Relaxed structures from a DFT study of Se on O's site in ZrO2 (P42/nmc)

They can include metastable forms and reference structures, such as a clean host or a free molecule. Learned potentials proposed many of the starting structures, and made any amorphous part.

A periodic cell (O95SeZr48, charge -2), relaxed in r2SCAN:
144
Lattice="0 -7.2017 10.4544 7.2017 -10.8025 0 7.2017 10.8025 0" pbc="T T T"
O 8.412 8.024 0.114
O 11.517 -2.678 0.209
O 8.18 4.589 0.23
O 4.551 -6.341 0.303
O 8.197 -6.343 0.291
O 4.752 -2.71 0.325
O 8.117 -2.721 0.304
O 11.647 0.832 0.254
O 4.763 0.918 0.311
O 8.127 0.969 0.288
O 4.586 4.586 0.298
Se 1.237 0.822 0.383
Zr 11.635 2.618 1.237
Zr 4.466 -4.514 1.3
Zr 8.114 -4.482 1.299
Zr 11.734 -4.408 1.305
Zr 11.776 -0.975 1.346
Zr 4.417 -0.893 1.266
Zr 8.103 -0.872 1.286
Zr 4.454 2.75 1.264
Zr 8.062 2.789 1.284
Zr 0.633 -1.366 1.437
Zr 7.922 6.36 1.363
Zr 7.904 -7.863 1.604
O 2.625 -4.41 2.235
O 9.866 -7.956 2.299
O 2.596 -1.041 2.303
O 6.272 -0.871 2.332
O 9.927 -0.901 2.315
O 6.287 2.667 2.341
O 9.881 2.763 2.306
O 6.322 -4.47 2.354
O 9.915 -4.504 2.353
O 6.102 -7.895 2.465
O 6.209 6.142 2.482
O 13.456 -0.743 2.553
O 8.055 4.492 2.838
O 4.416 -6.06 2.931
O 4.491 -2.697 2.883
O 8.102 -2.658 2.869
O 11.686 -2.694 2.888
O 4.395 0.892 2.871
O 8.087 0.887 2.865
O 11.675 0.988 2.873
O 4.488 4.42 2.922
O 8.055 -6.227 2.972
O 0.832 -2.816 2.985
O 8.011 -9.554 3.105
Zr 6.247 0.896 3.847
Zr 2.627 -6.264 3.879
Zr 9.929 -6.273 3.929
Zr 2.717 -2.663 3.91
Zr 6.288 -2.65 3.858
Zr 9.877 -2.665 3.914
Zr 2.63 0.939 3.938
Zr 9.869 0.932 3.883
Zr 6.269 4.49 3.936
Zr 6.221 -9.87 4.014
Zr 6.175 -6.209 3.958
Zr 13.427 -2.704 4.007
O 2.607 -4.474 4.89
O 2.626 -0.859 4.935
O 9.945 -0.868 4.92
O 9.862 2.735 4.879
O 6.285 -11.678 5.049
O 9.898 -8.081 4.965
O 6.305 -8.018 5.032
O 9.941 -4.466 4.96
O 13.468 -4.5 5.02
O 6.287 -4.412 4.983
O 6.288 -0.882 4.95
O 6.288 2.658 4.964
O 8.06 4.508 5.436
O 4.522 -9.857 5.492
O 4.505 -6.25 5.48
O 11.706 -6.304 5.514
O 8.129 -6.247 5.534
O 0.859 -2.675 5.54
O 4.433 -2.658 5.478
O 8.151 -2.66 5.468
O 11.721 -2.68 5.509
O 4.477 0.901 5.484
O 8.127 0.905 5.456
O 8.073 -9.877 5.593
Zr 4.637 -8.057 6.529
Zr 11.73 -8.117 6.53
Zr 8.131 -8.045 6.548
Zr 0.935 -4.495 6.499
Zr 4.61 -4.44 6.522
Zr 8.169 -4.45 6.533
Zr 4.547 -0.874 6.542
Zr 8.145 -0.869 6.503
Zr 8.126 2.71 6.479
Zr 8.125 -11.676 6.576
Zr 11.736 -4.489 6.553
Zr 11.778 -0.862 6.554
O 2.776 -8.035 7.435
O 2.775 -4.561 7.453
O 9.941 -0.851 7.512
O 6.344 -11.776 7.621
O 9.949 -11.712 7.562
O 6.377 -8.127 7.613
O 9.935 -8.122 7.573
O 9.931 -4.456 7.561
O 13.537 -4.54 7.607
O 6.382 -4.382 7.568
O 6.355 -0.867 7.562
O 6.319 2.755 7.578
O 0.954 -6.304 8.002
O 4.713 -6.267 8.017
O 8.167 -13.59 8.144
O 8.128 -9.978 8.149
O 4.611 -9.927 8.059
O 8.149 -6.27 8.107
O 11.705 -6.279 8.107
O 4.564 -2.667 8.078
O 11.757 -2.726 8.111
O 8.173 -2.623 8.091
O 4.557 0.904 8.098
O 8.138 0.987 8.053
Zr 2.883 -6.298 8.898
Zr 2.778 -9.912 9.059
Zr 9.929 -9.9 9.145
Zr 13.552 -6.297 9.062
Zr 6.371 -2.672 9.125
Zr 6.349 -13.545 9.171
Zr 6.348 -9.932 9.207
Zr 6.396 -6.294 9.234
Zr 9.925 -6.315 9.165
Zr 2.78 -2.688 9.151
Zr 9.966 -2.679 9.15
Zr 6.355 0.908 9.169
O 3.233 -8.128 9.916
O 3.146 -4.49 9.967
O 9.762 -8.092 10.145
O 10.239 -0.886 10.055
O 6.407 -11.775 10.196
O 9.883 -11.719 10.174
O 6.486 -8.102 10.164
O 13.468 -8.124 10.219
O 9.943 -4.488 10.164
O 6.402 -4.423 10.176
O 6.31 -0.875 10.193
O 6.274 -15.343 10.251

A periodic cell (O95SeZr48, charge -4), relaxed in r2SCAN:
144
Lattice="0 -7.2017 10.4544 7.2017 -10.8025 0 7.2017 10.8025 0" pbc="T T T"
O 8.149 -6.331 0.156
O 8.104 -2.773 0.248
Se 8.142 -9.493 0.331
O 4.309 -6.29 0.286
O 4.487 -2.711 0.27
O 11.764 -2.684 0.264
O 4.65 0.834 0.27
O 8.11 0.845 0.307
O 11.586 0.835 0.274
O 4.734 4.516 0.331
O 8.113 4.482 0.26
O 8.124 8.098 0.254
Zr 4.504 2.654 1.24
Zr 8.075 -4.576 1.349
Zr 4.483 -4.532 1.308
Zr 11.719 -4.503 1.312
Zr 8.076 -1.001 1.309
Zr 4.482 -0.931 1.322
Zr 11.676 -0.92 1.342
Zr 8.092 2.669 1.311
Zr 11.687 2.673 1.251
Zr 8.102 6.265 1.267
Zr 0.868 -1.018 1.374
Zr 8.083 -7.525 1.887
O 9.949 -4.134 2.221
O 2.672 -4.403 2.309
O 6.23 -4.206 2.307
O 2.685 -0.886 2.322
O 9.873 -0.866 2.34
O 13.492 -0.888 2.335
O 6.29 -0.829 2.325
O 9.91 2.731 2.32
O 6.273 2.762 2.321
O 6.34 6.403 2.313
O 6.163 -8.191 2.437
O 10.025 -8.079 2.455
O 8.102 4.532 2.841
O 4.498 -6.165 2.855
O 0.893 -2.621 2.895
O 4.461 -2.571 2.924
O 11.73 -2.585 2.928
O 8.071 -2.545 2.922
O 11.667 0.83 2.903
O 4.494 0.878 2.885
O 8.088 0.969 2.898
O 4.484 4.718 2.904
O 8.095 -9.969 3.048
O 8.163 -5.545 3.175
Zr 6.277 -9.853 3.942
Zr 6.391 -6.364 3.86
Zr 2.724 -6.325 3.886
Zr 6.274 -2.769 3.919
Zr 9.885 -2.751 3.883
Zr 2.691 -2.684 3.921
Zr 13.495 -2.679 3.933
Zr 2.692 0.927 3.935
Zr 6.285 0.854 3.914
Zr 9.881 0.852 3.919
Zr 6.282 4.487 3.881
Zr 9.865 -6.374 3.958
O 2.66 -4.5 4.895
O 13.527 -4.504 4.911
O 6.361 2.68 4.906
O 9.829 2.671 4.905
O 6.312 -11.679 4.97
O 6.218 -4.514 5.014
O 10.015 -4.487 4.984
O 2.701 -0.88 4.961
O 6.291 -0.936 4.952
O 9.917 -0.937 4.959
O 9.944 -8.153 5.103
O 6.266 -8.116 5.096
O 8.099 4.49 5.432
O 4.463 -9.91 5.505
O 4.373 -6.338 5.492
O 11.77 -6.346 5.501
O 0.9 -2.695 5.478
O 4.449 -2.715 5.503
O 8.103 -2.75 5.487
O 11.782 -2.702 5.514
O 8.097 0.84 5.5
O 4.559 0.885 5.505
O 8.102 -9.896 5.573
O 8.135 -6.311 5.576
Zr 0.898 -4.527 6.447
Zr 8.092 -11.703 6.526
Zr 4.567 -8.112 6.533
Zr 11.642 -8.129 6.547
Zr 4.551 -4.536 6.493
Zr 11.661 -4.521 6.495
Zr 4.511 -0.922 6.527
Zr 8.103 -0.948 6.518
Zr 11.696 -0.914 6.53
Zr 8.099 2.69 6.474
Zr 8.1 -8.112 6.565
Zr 8.094 -4.509 6.557
O 2.734 -8.097 7.509
O 2.692 -4.565 7.485
O 13.51 -4.576 7.498
O 6.312 -0.88 7.544
O 9.894 -0.897 7.546
O 6.267 2.699 7.522
O 6.303 -11.725 7.572
O 9.897 -11.749 7.551
O 6.326 -8.171 7.641
O 9.88 -8.159 7.646
O 6.314 -4.485 7.588
O 9.89 -4.468 7.568
O 0.902 -6.405 7.986
O 8.091 -13.569 8.053
O 8.108 -9.995 8.144
O 4.511 -9.934 8.113
O 4.609 -6.33 8.053
O 8.106 -6.317 8.143
O 11.612 -6.327 8.072
O 4.524 -2.684 8.091
O 8.095 -2.683 8.104
O 11.694 -2.692 8.091
O 4.489 0.869 8.11
O 8.107 0.952 8.096
Zr 2.763 -6.323 8.976
Zr 13.459 -6.315 9.004
Zr 6.303 -13.542 9.113
Zr 2.702 -9.895 9.13
Zr 2.683 -2.735 9.091
Zr 9.904 -2.724 9.148
Zr 6.303 0.912 9.128
Zr 6.307 -9.97 9.172
Zr 9.902 -9.966 9.175
Zr 6.332 -6.364 9.201
Zr 9.881 -6.371 9.206
Zr 6.291 -2.721 9.164
O 5.859 -15.278 10.007
O 3.205 -4.473 9.965
O 10.045 -11.776 10.149
O 2.756 -8.096 10.115
O 13.535 -8.091 10.131
O 6.383 -0.879 10.132
O 9.85 -0.887 10.133
O 6.222 -11.784 10.189
O 6.365 -8.18 10.195
O 9.866 -8.18 10.212
O 6.396 -4.541 10.167
O 9.831 -4.541 10.157

A periodic cell (O95SeZr48, charge -3, atomic moments summing to 0.7 μB), relaxed in r2SCAN:
144
Lattice="0 -7.2017 10.4544 7.2017 -10.8025 0 7.2017 10.8025 0" pbc="T T T"
O 8.104 -2.724 0.248
O 8.125 4.479 0.248
Se 8.193 -9.518 0.32
O 4.358 -6.267 0.266
O 8.215 -6.331 0.268
O 4.525 -2.727 0.259
O 11.783 -2.67 0.254
O 4.646 0.841 0.262
O 11.621 0.846 0.268
O 8.108 0.868 0.291
O 4.695 4.543 0.326
O 8.141 8.091 0.252
Zr 4.493 2.668 1.225
Zr 11.666 2.695 1.232
Zr 4.495 -4.522 1.326
Zr 8.085 -4.518 1.303
Zr 11.731 -4.473 1.318
Zr 8.062 -0.957 1.316
Zr 4.474 -0.93 1.29
Zr 11.677 -0.905 1.346
Zr 8.078 2.681 1.31
Zr 8.107 6.257 1.261
Zr 0.87 -1.042 1.371
Zr 8.03 -7.614 1.941
O 9.946 -4.088 2.174
O 2.68 -4.423 2.309
O 6.262 -4.306 2.334
O 2.692 -0.883 2.331
O 9.863 -0.883 2.338
O 13.512 -0.864 2.343
O 6.265 -0.824 2.327
O 9.899 2.716 2.321
O 6.265 2.781 2.318
O 6.354 6.407 2.319
O 6.117 -8.226 2.443
O 10.017 -7.944 2.443
O 4.504 -6.205 2.844
O 8.108 4.53 2.836
O 11.687 -6.039 2.939
O 0.903 -2.626 2.906
O 4.475 -2.629 2.896
O 8.054 -2.561 2.907
O 11.745 -2.58 2.923
O 11.652 0.791 2.909
O 4.469 0.93 2.871
O 8.071 0.958 2.886
O 8.279 -5.657 3.037
O 8.109 -9.881 3.051
Zr 6.262 -9.875 3.944
Zr 6.408 -6.365 3.883
Zr 2.734 -6.334 3.876
Zr 6.277 -2.761 3.922
Zr 2.701 -2.712 3.916
Zr 9.885 -2.731 3.869
Zr 13.501 -2.692 3.942
Zr 6.267 0.863 3.916
Zr 9.87 0.856 3.915
Zr 6.291 4.496 3.877
Zr 9.917 -6.403 4.049
Zr 2.697 0.873 3.952
O 2.685 -4.516 4.896
O 13.518 -4.511 4.927
O 6.303 -0.935 4.944
O 6.326 2.691 4.912
O 9.863 2.674 4.91
O 6.326 -11.695 4.978
O 6.293 -4.516 5.007
O 9.991 -4.477 4.958
O 2.721 -0.908 4.962
O 9.913 -0.925 4.955
O 9.969 -8.198 5.105
O 6.268 -8.133 5.097
O 8.105 4.485 5.423
O 4.481 -9.917 5.498
O 4.427 -6.334 5.469
O 11.715 -6.347 5.516
O 0.915 -2.714 5.499
O 4.487 -2.731 5.488
O 8.117 -2.729 5.484
O 11.771 -2.701 5.505
O 4.573 0.862 5.503
O 8.093 0.86 5.489
O 8.118 -9.923 5.579
O 8.168 -6.321 5.562
Zr 8.093 -11.722 6.548
Zr 4.573 -8.114 6.521
Zr 0.901 -4.545 6.465
Zr 4.555 -4.546 6.487
Zr 8.095 -4.496 6.545
Zr 11.669 -4.508 6.497
Zr 4.513 -0.94 6.535
Zr 8.105 -0.933 6.514
Zr 11.698 -0.913 6.523
Zr 8.107 2.697 6.476
Zr 11.662 -8.15 6.555
Zr 8.1 -8.136 6.56
O 9.903 -11.753 7.549
O 2.735 -8.096 7.503
O 2.709 -4.584 7.472
O 13.507 -4.573 7.508
O 6.314 -0.884 7.545
O 9.902 -0.907 7.545
O 6.284 2.693 7.53
O 6.3 -11.732 7.578
O 6.337 -8.18 7.637
O 9.882 -8.152 7.642
O 6.313 -4.477 7.583
O 9.895 -4.477 7.561
O 0.904 -6.392 7.981
O 4.622 -6.345 8.035
O 8.098 -13.578 8.107
O 8.115 -9.994 8.145
O 4.513 -9.935 8.104
O 8.109 -6.309 8.131
O 11.63 -6.332 8.078
O 4.523 -2.678 8.085
O 8.1 -2.685 8.099
O 11.701 -2.707 8.084
O 4.496 0.878 8.103
O 8.116 0.937 8.088
Zr 2.781 -6.325 8.957
Zr 13.464 -6.31 9.023
Zr 6.287 -13.534 9.12
Zr 2.704 -9.901 9.12
Zr 2.703 -2.717 9.12
Zr 9.903 -2.712 9.139
Zr 6.31 0.914 9.128
Zr 6.308 -9.956 9.164
Zr 9.907 -9.933 9.169
Zr 9.889 -6.356 9.188
Zr 6.34 -6.345 9.192
Zr 6.291 -2.713 9.154
O 3.228 -4.48 9.938
O 5.911 -15.273 10.033
O 10.021 -11.739 10.142
O 2.794 -8.112 10.109
O 13.564 -8.091 10.136
O 6.393 -0.879 10.139
O 9.862 -0.888 10.135
O 6.292 -11.775 10.201
O 6.356 -8.16 10.19
O 9.884 -8.153 10.213
O 6.379 -4.525 10.169
O 9.866 -4.53 10.156

A periodic cell (O95SeZr48, charge -1, atomic moments summing to 0.7 μB), relaxed in r2SCAN:
144
Lattice="0 -7.2017 10.4544 7.2017 -10.8025 0 7.2017 10.8025 0" pbc="T T T"
O 7.806 -6.31 0.238
Se 7.757 -9.785 0.341
O 4.312 -6.236 0.321
O 8.083 -2.758 0.296
O 4.439 -2.674 0.31
O 11.584 -2.746 0.286
O 4.543 0.904 0.278
O 8.076 0.875 0.305
O 11.438 0.899 0.332
O 4.611 4.519 0.274
O 8.043 4.512 0.268
O 8.026 8.14 0.28
Zr 11.775 -4.503 1.324
Zr 8.188 -0.955 1.315
Zr 4.613 -0.878 1.326
Zr 11.787 -0.901 1.266
Zr 4.604 2.716 1.283
Zr 8.182 2.693 1.306
Zr 11.805 2.717 1.265
Zr 8.166 6.277 1.286
Zr 8.222 -4.555 1.357
Zr 4.578 -4.478 1.354
Zr 1.104 -1.118 1.521
Zr 8.38 -7.718 1.578
O 6.381 -7.92 2.342
O 2.734 -4.452 2.347
O 13.591 -0.956 2.316
O 6.361 2.725 2.335
O 9.973 2.72 2.345
O 6.377 6.384 2.318
O 6.374 -4.516 2.365
O 10.001 -4.395 2.416
O 6.384 -0.907 2.363
O 9.97 -0.877 2.354
O 10.13 -8.081 2.54
O 2.859 -0.947 2.466
O 8.168 4.528 2.835
O 4.53 -6.227 2.921
O 4.598 -2.739 2.93
O 8.171 -2.67 2.893
O 11.774 -2.645 2.886
O 4.598 0.862 2.892
O 8.183 0.933 2.894
O 11.832 0.928 2.874
O 4.606 4.607 2.875
O 8.236 -9.885 3.041
O 8.201 -6.174 3.03
O 1.001 -2.695 2.96
Zr 6.41 -9.884 3.935
Zr 2.738 -6.307 3.905
Zr 6.392 -2.695 3.933
Zr 9.983 -2.666 3.903
Zr 13.546 -2.679 3.922
Zr 6.396 0.902 3.919
Zr 10.01 0.913 3.89
Zr 6.396 4.513 3.912
Zr 6.307 -6.283 3.96
Zr 10.082 -6.241 3.979
Zr 2.827 -2.706 4.003
Zr 2.833 0.93 3.998
O 13.609 -4.481 4.903
O 6.387 2.711 4.905
O 6.388 -11.675 4.955
O 6.37 -8.1 4.973
O 9.938 -8.045 5.045
O 2.763 -4.525 4.988
O 6.32 -4.467 4.996
O 9.97 -4.455 5.007
O 2.766 -0.884 5.023
O 6.321 -0.896 4.969
O 9.977 -0.874 4.955
O 9.948 2.704 4.96
O 8.153 4.506 5.429
O 4.548 -9.886 5.5
O 4.578 -6.31 5.518
O 11.757 -6.273 5.467
O 0.98 -2.683 5.53
O 4.503 -2.695 5.54
O 8.141 -2.678 5.495
O 11.777 -2.673 5.475
O 4.532 0.928 5.507
O 8.135 0.895 5.499
O 8.162 -9.881 5.587
O 8.109 -6.266 5.568
Zr 4.516 -8.11 6.55
Zr 11.602 -8.085 6.544
Zr 0.909 -4.499 6.496
Zr 11.616 -4.449 6.53
Zr 8.082 -0.892 6.54
Zr 11.677 -0.883 6.541
Zr 8.107 2.714 6.493
Zr 8.093 -11.685 6.56
Zr 8.088 -8.069 6.569
Zr 4.519 -4.504 6.557
Zr 8.081 -4.47 6.562
Zr 4.475 -0.877 6.562
O 13.471 -4.56 7.447
O 6.259 2.772 7.454
O 6.286 -11.73 7.569
O 9.885 -11.723 7.618
O 9.855 -8.184 7.628
O 2.72 -8.061 7.582
O 6.297 -8.1 7.6
O 2.709 -4.523 7.601
O 6.307 -4.464 7.6
O 9.862 -4.426 7.592
O 6.295 -0.876 7.572
O 9.881 -0.825 7.555
O 0.898 -6.312 7.988
O 11.516 -6.307 8.008
O 8.079 -13.577 8.125
O 4.489 -9.887 8.12
O 4.524 -6.281 8.123
O 8.086 -6.296 8.139
O 4.487 -2.691 8.126
O 11.64 -2.656 8.062
O 8.085 -2.637 8.11
O 4.466 0.875 8.091
O 8.07 0.999 8.117
O 8.061 -9.962 8.163
Zr 13.368 -6.294 8.855
Zr 6.253 -13.476 9.129
Zr 2.695 -6.287 9.097
Zr 2.693 -2.724 9.141
Zr 6.257 0.909 9.126
Zr 2.682 -9.859 9.15
Zr 6.279 -9.921 9.177
Zr 9.871 -9.946 9.18
Zr 6.307 -6.316 9.182
Zr 9.845 -6.315 9.236
Zr 6.299 -2.683 9.169
Zr 9.884 -2.679 9.159
O 5.739 -15.279 9.898
O 13.093 -8.104 9.975
O 9.769 -0.843 10.147
O 9.847 -11.782 10.22
O 6.127 -11.688 10.174
O 2.698 -8.074 10.23
O 6.295 -8.125 10.21
O 9.794 -8.149 10.191
O 6.317 -4.51 10.178
O 9.758 -4.474 10.167
O 6.285 -0.862 10.171
O 2.78 -4.452 10.26

A periodic cell (O95SeZr48, charge +1, atomic moments summing to 0.8 μB), relaxed in r2SCAN:
144
Lattice="0 -7.2017 10.4544 7.2017 -10.8025 0 7.2017 10.8025 0" pbc="T T T"
O 4.531 0.912 0.218
O 11.649 0.881 0.219
O 8.097 4.469 0.226
O 4.435 -6.26 0.271
O 8.081 -6.235 0.303
O 4.537 -2.723 0.277
O 8.096 -2.671 0.276
O 11.735 -2.68 0.26
Se 0.842 0.924 0.286
O 8.099 0.899 0.262
O 4.454 4.471 0.266
O 8.098 8.028 0.266
Zr 11.731 2.705 1.239
Zr 4.511 -4.498 1.327
Zr 11.709 -4.503 1.306
Zr 8.104 -4.403 1.329
Zr 4.499 -0.894 1.258
Zr 8.108 -0.882 1.324
Zr 11.718 -0.878 1.279
Zr 4.524 2.674 1.285
Zr 8.122 2.689 1.307
Zr 8.119 6.194 1.297
Zr 0.907 -1.257 1.538
Zr 8.175 -7.738 1.596
O 2.693 -4.494 2.347
O 6.297 -0.893 2.341
O 9.928 -0.886 2.344
O 6.301 2.684 2.334
O 9.922 2.686 2.316
O 6.331 6.314 2.312
O 6.304 -7.983 2.355
O 9.98 -7.993 2.449
O 6.317 -4.502 2.369
O 9.902 -4.489 2.352
O 2.723 -0.979 2.38
O 13.5 -0.968 2.406
O 4.477 0.89 2.848
O 11.761 0.915 2.84
O 8.115 4.479 2.819
O 4.492 -6.267 2.878
O 4.52 -2.728 2.896
O 8.108 -2.674 2.867
O 11.695 -2.737 2.877
O 8.112 0.895 2.87
O 4.546 4.577 2.875
O 8.126 -9.855 3.042
O 8.128 -6.207 3.004
O 0.908 -2.765 2.981
Zr 2.703 -6.31 3.898
Zr 6.307 -2.676 3.917
Zr 9.909 -2.671 3.907
Zr 6.298 0.899 3.898
Zr 9.94 0.909 3.884
Zr 6.332 4.502 3.898
Zr 6.32 -9.908 3.96
Zr 6.243 -6.269 3.962
Zr 10.004 -6.267 3.977
Zr 2.766 -2.712 3.984
Zr 13.446 -2.709 3.97
Zr 2.721 0.906 3.976
O 13.501 -4.516 4.935
O 9.921 -0.884 4.947
O 6.3 2.702 4.933
O 9.919 2.698 4.921
O 6.324 -11.7 4.995
O 6.313 -8.091 4.976
O 9.902 -8.087 5.009
O 2.72 -4.523 4.975
O 6.287 -4.465 4.986
O 9.934 -4.458 4.98
O 2.697 -0.895 4.992
O 6.293 -0.891 4.955
O 8.11 4.499 5.408
O 4.516 -9.902 5.468
O 4.536 -6.298 5.471
O 8.107 -6.274 5.543
O 11.688 -6.298 5.463
O 0.914 -2.708 5.545
O 4.482 -2.685 5.498
O 8.108 -2.679 5.471
O 11.732 -2.678 5.473
O 4.498 0.901 5.48
O 8.104 0.905 5.474
O 8.107 -9.899 5.584
Zr 4.558 -8.111 6.498
Zr 11.65 -8.112 6.511
Zr 0.927 -4.526 6.512
Zr 4.54 -4.488 6.524
Zr 8.098 -4.467 6.535
Zr 11.65 -4.477 6.505
Zr 8.099 -0.885 6.518
Zr 11.706 -0.882 6.538
Zr 8.087 2.714 6.488
Zr 8.102 -11.705 6.571
Zr 8.107 -8.081 6.554
Zr 4.493 -0.887 6.553
O 2.73 -8.041 7.499
O 13.48 -4.567 7.489
O 6.259 2.751 7.528
O 6.294 -11.719 7.595
O 9.906 -11.739 7.605
O 9.886 -8.153 7.605
O 6.319 -8.148 7.59
O 2.739 -4.536 7.575
O 6.322 -4.456 7.586
O 9.877 -4.442 7.576
O 6.304 -0.864 7.563
O 9.897 -0.874 7.555
O 0.905 -6.307 7.97
O 4.601 -6.299 8.033
O 11.581 -6.292 8.015
O 4.504 -9.91 8.081
O 8.103 -6.304 8.118
O 4.5 -2.701 8.104
O 11.692 -2.693 8.072
O 8.095 -2.648 8.093
O 4.501 0.9 8.094
O 8.102 0.976 8.108
O 8.092 -13.572 8.156
O 8.104 -9.961 8.161
Zr 13.392 -6.244 8.911
Zr 2.797 -6.368 8.951
Zr 6.267 -13.461 9.143
Zr 2.717 -9.934 9.124
Zr 6.307 -2.706 9.13
Zr 9.903 -2.704 9.13
Zr 6.293 0.897 9.141
Zr 6.295 -9.903 9.156
Zr 9.902 -9.905 9.154
Zr 6.335 -6.301 9.174
Zr 9.867 -6.314 9.182
Zr 2.706 -2.704 9.164
O 6.037 -15.262 10.045
O 2.867 -8.144 10.1
O 6.299 -11.696 10.208
O 9.917 -11.697 10.201
O 6.301 -8.098 10.195
O 9.889 -8.112 10.206
O 13.5 -8.065 10.165
O 2.652 -4.553 10.218
O 6.301 -4.497 10.188
O 9.889 -4.502 10.175
O 6.269 -0.913 10.163
O 9.882 -0.899 10.172

A periodic cell (O95SeZr48, charge +3, atomic moments summing to 0.8 μB), relaxed in r2SCAN:
144
Lattice="0 -7.2017 10.4544 7.2017 -10.8025 0 7.2017 10.8025 0" pbc="T T T"
O 8.186 -6.118 0.234
O 8.153 -2.629 0.235
O 4.578 0.929 0.206
O 11.754 0.931 0.218
O 4.56 -6.301 0.266
O 4.571 -2.743 0.257
O 11.808 -2.652 0.288
O 8.134 0.912 0.257
O 4.52 4.519 0.266
O 8.125 4.466 0.284
O 8.159 7.999 0.269
Se 1.161 0.887 0.444
Zr 4.478 -4.508 1.319
Zr 11.684 -4.469 1.313
Zr 8.073 -4.33 1.329
Zr 4.457 -0.93 1.259
Zr 8.063 -0.869 1.334
Zr 11.656 -0.87 1.304
Zr 4.438 2.738 1.308
Zr 11.657 2.741 1.332
Zr 8.06 2.696 1.356
Zr 8.077 6.177 1.356
Zr 7.966 -7.636 1.468
Zr 0.733 -1.325 1.596
O 9.806 -8.07 2.344
O 9.869 -4.529 2.34
O 2.654 -1.067 2.307
O 6.271 -0.878 2.342
O 9.882 2.678 2.347
O 6.246 -8.014 2.44
O 2.678 -4.508 2.361
O 6.291 -4.497 2.361
O 9.891 -0.9 2.354
O 6.256 2.66 2.362
O 6.275 6.222 2.362
O 13.368 -1.044 2.502
O 8.033 -10.043 2.838
O 4.407 0.876 2.831
O 11.708 0.907 2.835
O 4.446 -6.285 2.874
O 11.642 -2.811 2.912
O 4.505 -2.715 2.866
O 8.08 -2.671 2.859
O 8.074 0.889 2.87
O 4.471 4.451 2.884
O 8.076 4.46 2.94
O 8.059 -6.205 2.96
O 0.831 -2.833 2.982
Zr 2.738 -2.68 3.938
Zr 6.274 -2.677 3.914
Zr 9.872 -2.703 3.934
Zr 2.642 0.931 3.911
Zr 6.234 0.889 3.88
Zr 9.885 0.881 3.903
Zr 6.258 -9.897 3.957
Zr 2.683 -6.291 3.97
Zr 6.204 -6.265 3.977
Zr 9.915 -6.271 3.954
Zr 13.381 -2.703 4.03
Zr 6.25 4.493 3.954
O 2.673 -0.864 4.939
O 9.869 2.673 4.937
O 6.285 -11.676 5.027
O 6.265 -8.086 4.99
O 9.89 -8.089 4.952
O 2.66 -4.474 4.969
O 6.245 -4.461 4.986
O 9.931 -4.489 4.991
O 13.505 -4.517 5.011
O 6.263 -0.898 4.956
O 9.939 -0.918 4.967
O 6.325 2.67 4.983
O 4.469 -6.283 5.446
O 4.49 -9.897 5.457
O 8.082 -9.871 5.455
O 8.076 -6.276 5.512
O 11.713 -6.308 5.476
O 4.45 -2.668 5.469
O 8.101 -2.692 5.474
O 11.736 -2.701 5.522
O 0.879 -2.646 5.508
O 8.12 0.843 5.464
O 4.494 0.917 5.47
O 8.113 4.505 5.668
Zr 8.125 -11.642 6.545
Zr 4.552 -8.101 6.501
Zr 8.119 -8.087 6.523
Zr 11.74 -8.105 6.536
Zr 4.551 -4.469 6.516
Zr 8.123 -4.478 6.533
Zr 0.939 -4.401 6.496
Zr 4.54 -0.871 6.512
Zr 11.731 -0.87 6.535
Zr 8.132 2.606 6.476
Zr 11.726 -4.511 6.556
Zr 8.131 -0.933 6.551
O 2.712 -7.829 7.491
O 2.717 -4.705 7.542
O 6.315 -11.704 7.605
O 9.954 -11.676 7.565
O 6.348 -8.208 7.57
O 9.907 -8.148 7.555
O 13.574 -4.696 7.613
O 6.358 -4.371 7.573
O 9.895 -4.439 7.586
O 6.318 -0.856 7.579
O 9.939 -0.904 7.588
O 6.371 2.927 7.619
O 4.787 -6.276 7.955
O 11.58 -6.282 8.037
O 8.15 -13.551 8.099
O 8.139 -9.954 8.102
O 4.485 -9.87 8.059
O 8.122 -6.297 8.083
O 11.776 -2.772 8.11
O 4.498 -2.727 8.078
O 8.136 -2.62 8.129
O 4.592 0.999 8.105
O 8.151 0.99 8.098
Zr 3.121 -6.304 9.022
Zr 6.309 -9.88 9.118
Zr 9.942 -9.849 9.109
O 0.986 -6.306 9.094
Zr 13.258 -6.261 9.133
Zr 6.319 -2.701 9.133
Zr 9.949 -2.718 9.136
Zr 6.345 -13.445 9.164
Zr 2.746 -9.966 9.171
Zr 6.423 -6.283 9.217
Zr 9.854 -6.274 9.168
Zr 2.75 -2.619 9.164
Zr 6.355 0.898 9.19
O 3.005 -8.134 10.045
O 6.349 -11.675 10.194
O 10.023 -11.626 10.168
O 6.333 -8.091 10.195
O 9.977 -8.067 10.188
O 2.825 -4.481 10.15
O 6.347 -4.482 10.2
O 9.951 -4.499 10.2
O 6.322 -0.896 10.185
O 9.969 -0.935 10.2
O 6.397 -15.253 10.259
O 13.607 -8.055 10.321
